Relaxed structures: MgScNi4

In MgScNi4, one Ni atom in 16 was replaced by Mn, Co or Zn. All runs used one cell of 24 atoms, in which the atoms and the lattice relaxed.

Mn substituting for Ni in MgScNi4 (F-43m), 1 in 16, spin-polarized, relaxed in r2SCAN:
{"group": "R3m", "cell": {"a": 9.679, "c": 11.737}, "sites": [["Mg", "3a", 0, 0, 0.7517], ["Mg", "9b", 0.004, 0.502, 0.7494], ["Mn", "3a", 0, 0, 0.3751], ["Ni", "9b", 0, 0.5, 0.3758], ["Ni", "9b", 0.0841, 0.1682, 0.5405], ["Ni", "9b", 0.1703, 0.0852, 0.2097], ["Ni", "18c", 0.0009, 0.25, 0.8748], ["Sc", "3a", 0, 0, 0.9999], ["Sc", "9b", 0.1705, 0.341, 0.3328]]}

Mn substituting for Ni in MgScNi4 (F-43m), 1 in 16, spin-polarized, relaxed in PBEsol:
{"group": "R3m", "cell": {"a": 9.618, "c": 11.669}, "sites": [["Mg", "3a", 0, 0, 0.7509], ["Mg", "9b", 0.0031, 0.5016, 0.7496], ["Mn", "3a", 0, 0, 0.375], ["Ni", "9b", 0.0839, 0.1678, 0.5388], ["Ni", "9b", 0.1667, 0.3334, 0.7089], ["Ni", "9b", 0.1693, 0.0847, 0.2113], ["Ni", "18c", 0.0008, 0.2499, 0.8748], ["Sc", "3a", 0, 0, 0.0004], ["Sc", "9b", 0.1699, 0.3397, 0.3329]]}

Co substituting for Ni in MgScNi4 (F-43m), 1 in 16, spin-polarized, relaxed in r2SCAN:
{"group": "R3m", "cell": {"a": 9.636, "c": 11.718}, "sites": [["Co", "3a", 0, 0, 0.3734], ["Mg", "3a", 0, 0, 0.7505], ["Mg", "9b", 0.0012, 0.5006, 0.7498], ["Ni", "9b", 0.001, 0.5005, 0.3759], ["Ni", "9b", 0.0834, 0.1668, 0.539], ["Ni", "9b", 0.1683, 0.0842, 0.21], ["Ni", "18c", 0.0009, 0.2502, 0.8751], ["Sc", "3a", 0, 0, 0.0008], ["Sc", "9b", 0.1687, 0.3375, 0.3336]]}

Co substituting for Ni in MgScNi4 (F-43m), 1 in 16, spin-polarized, relaxed in PBEsol:
{"group": "R3m", "cell": {"a": 9.561, "c": 11.697}, "sites": [["Co", "3a", 0, 0, 0.3754], ["Mg", "3a", 0, 0, 0.7496], ["Mg", "9b", 0.1667, 0.3335, 0.0833], ["Ni", "9b", 0.0831, 0.1663, 0.5395], ["Ni", "9b", 0.1667, 0.3333, 0.7089], ["Ni", "9b", 0.1675, 0.0838, 0.2098], ["Ni", "18c", 0.0008, 0.2502, 0.8749], ["Sc", "3a", 0, 0, 0.0006], ["Sc", "9b", 0.167, 0.334, 0.3334]]}

Zn substituting for Ni in MgScNi4 (F-43m), 1 in 16, relaxed in r2SCAN:
{"group": "R3m", "cell": {"a": 9.661, "c": 11.744}, "sites": [["Mg", "3a", 0, 0, 0.7519], ["Mg", "9b", 0.0042, 0.5021, 0.7497], ["Ni", "9b", 0.0002, 0.5001, 0.3758], ["Ni", "9b", 0.0836, 0.1671, 0.5423], ["Ni", "9b", 0.1694, 0.0847, 0.2076], ["Ni", "18c", 0.0008, 0.2503, 0.8748], ["Sc", "3a", 0, 0, 0.9997], ["Sc", "9b", 0.1698, 0.3397, 0.3328], ["Zn", "3a", 0, 0, 0.3751]]}

Zn substituting for Ni in MgScNi4 (F-43m), 1 in 16, relaxed in PBEsol:
{"group": "R3m", "cell": {"a": 9.622, "c": 11.699}, "sites": [["Mg", "3a", 0, 0, 0.7518], ["Mg", "9b", 0.0043, 0.5022, 0.7497], ["Ni", "9b", 0.0001, 0.5, 0.3756], ["Ni", "9b", 0.0836, 0.1672, 0.5424], ["Ni", "9b", 0.1691, 0.0846, 0.2077], ["Ni", "18c", 0.0007, 0.2502, 0.8748], ["Sc", "3a", 0, 0, 0.9996], ["Sc", "9b", 0.1699, 0.3397, 0.3327], ["Zn", "3a", 0, 0, 0.3752]]}
